Crystal record: NaSc2AsO6 (R3)

NaSc2AsO6 was built from NaSc2BiO6 (R3) by replacing Bi by As.

We optimised the atoms and lattice with plane-wave PBEsol in VASP, keeping the symmetry. For comparison we relaxed it with the hybrid HSE06 (VASP), the machine-learned potential SevenNet-0 and r2SCAN (GPAW).

Computing times, on virtual CPUs of a shared Intel Xeon server
Method | k-points | One run
PBEsol (VASP) | 5×5×5 | not given
r2SCAN (GPAW) | 5×5×5 | 4.6 min on 8 CPUs
HLE17 (VASP) | 5×5×5 | not given
DD-r2SCANH (VASP) | 3×3×3 | not given
HSE06 (VASP) | 3×3×3 | not given
SevenNet-0 | n/a | under 1 s on 1 CPU
One run is the wall time to compute the 10-atom cell from scratch, at fixed geometry with those k-points, plus any analysis of its bands, orbitals and charges, which differs between methods. One run of DD-r2SCANH (VASP) leaves out the run for its permittivity. Semilocal runs correct the energies, forces and stresses of HSE06 (VASP) for a coarse k-mesh, and a single run's time leaves them out.

The HSE06 k-mesh is coarse, which can put its gap about 0.05 eV off.

The crystal is trigonal, R3 (No. 146, hexagonal axes), with a = 5.263 Å, c = 14.198 Å. Its sites are O 9b (0.0259, 0.3682, 0.2051), 9b (0.0452, 0.6316, 0.0529); Na 3a (0, 0, 0.9989); Sc 3a (0, 0, 0.2710), 3a (0, 0, 0.7816); As 3a (0, 0, 0.4716). Na has 6 O at 2.21 to 2.55 Å; Sc has 6 O at 2.02 to 2.21 Å; As has 6 O at 1.86 to 1.88 Å.

Property | Method and value
Band gap (eV) | PBEsol gives 3.44, HSE06 gives 5.49, r2SCAN gives 4.15
Formation energy (eV/atom) | PBEsol gives −2.569, HSE06 gives −2.619, SevenNet-0 gives −2.515
Volume per atom (Å³) | PBEsol gives 11.35, HSE06 gives 11.34, SevenNet-0 gives 11.70, r2SCAN gives 11.33
Mean static permittivity | PBEsol gives 14.2
Bulk modulus (GPa) | PBEsol gives 130, SevenNet-0 gives 123
Harmonic-mean electron mass (m_e) | PBEsol gives 0.835, HSE06 gives 0.778, r2SCAN gives 0.923
Long-wavelength refractive index | PBEsol gives 2.05
Shear modulus (GPa) | PBEsol gives 66, SevenNet-0 gives 59

In PBEsol the gap is indirect; the valence edge is mainly O p; the conduction edge is mainly O p, As s and Sc d. HLE17 in the program VASP disagrees on the harmonic-mean electron mass, giving 1.387 m_e.

At 0 K, PBEsol finds no imaginary vibration at the zone centre.